Relaxed structures: MoIrCuAl6

Films of MoIrCuAl6 with (100) faces were cut to different thicknesses. Each has the bulk's composition, and bare surfaces. The in-plane lattice was held at the bulk's, and all atoms relaxed.

The (100) surface of MoIrCuAl6 (I4mm), 4.0 Å film, relaxed in LDA:
18
Lattice="18.6723 0 0 0 3.9853 0 0 0 14.9926" pbc="T T F"
Mo 12.215 1.993 5.858
Al 13.84 0 5.961
Al 10.572 0 6.174
Al 17.591 0 6.307
Cu 0.225 1.993 6.579
Al 7.581 0 6.885
Al 1.643 0 7.02
Al 4.751 0 7.355
Ir 6.271 1.993 7.387
Ir 15.607 0 7.605
Al 14.087 1.993 7.638
Al 10.979 1.993 7.973
Al 16.917 1.993 8.108
Cu 9.562 0 8.413
Al 8.255 1.993 8.686
Al 1.236 1.993 8.819
Al 4.504 1.993 9.031
Mo 2.879 0 9.134

The (100) surface of MoIrCuAl6 (I4mm), 6.0 Å film, relaxed in LDA:
27
Lattice="18.6723 0 0 0 3.9853 0 0 0 16.9853" pbc="T T F"
Al 7.692 0 6.417
Al 4.782 0 6.523
Al 17.347 0 6.544
Cu 0.04 1.993 6.462
Ir 6.265 1.993 6.47
Al 1.51 0 6.567
Al 10.679 0 6.615
Mo 12.357 1.993 6.713
Al 14.014 0 6.753
Mo 3.124 0 8.493
Cu 9.047 0 8.493
Ir 15.849 0 8.493
Al 1.468 1.993 8.493
Al 4.872 1.993 8.493
Al 7.586 1.993 8.493
Al 10.555 1.993 8.493
Al 14.234 1.993 8.493
Al 17.296 1.993 8.493
Al 14.014 0 10.232
Mo 12.357 1.993 10.272
Al 1.51 0 10.419
Al 10.679 0 10.371
Al 17.347 0 10.441
Al 4.782 0 10.463
Cu 0.04 1.993 10.523
Ir 6.265 1.993 10.515
Al 7.692 0 10.568

The (100) surface of MoIrCuAl6 (I4mm), 8.0 Å film, relaxed in LDA:
36
Lattice="18.6723 0 0 0 3.9853 0 0 0 18.9779" pbc="T T F"
Al 17.638 0 6.376
Al 10.567 0 6.486
Al 13.854 0 6.478
Cu 0.312 1.993 6.52
Mo 12.222 1.993 6.501
Al 7.548 0 6.552
Ir 6.157 1.993 6.8
Al 1.721 0 6.888
Al 4.72 0 7.005
Ir 15.835 0 8.02
Al 14.284 1.993 8.138
Al 10.489 1.993 8.339
Al 17.259 1.993 8.282
Cu 9.043 0 8.481
Al 1.467 1.993 8.722
Al 7.608 1.993 8.72
Al 4.876 1.993 8.928
Mo 3.116 0 8.996
Al 14.212 0 10.05
Mo 12.452 1.993 9.982
Al 10.803 0 10.256
Al 16.944 0 10.258
Cu 18.379 1.993 10.497
Al 1.153 0 10.639
Al 7.922 0 10.696
Al 4.947 0 10.84
Ir 6.499 1.993 10.957
Al 14.056 1.993 11.973
Al 11.057 1.993 12.09
Ir 15.493 0 12.178
Al 16.885 1.993 12.426
Mo 2.886 0 12.477
Cu 9.649 0 12.457
Al 1.23 1.993 12.491
Al 4.518 1.993 12.5
Al 8.302 1.993 12.602
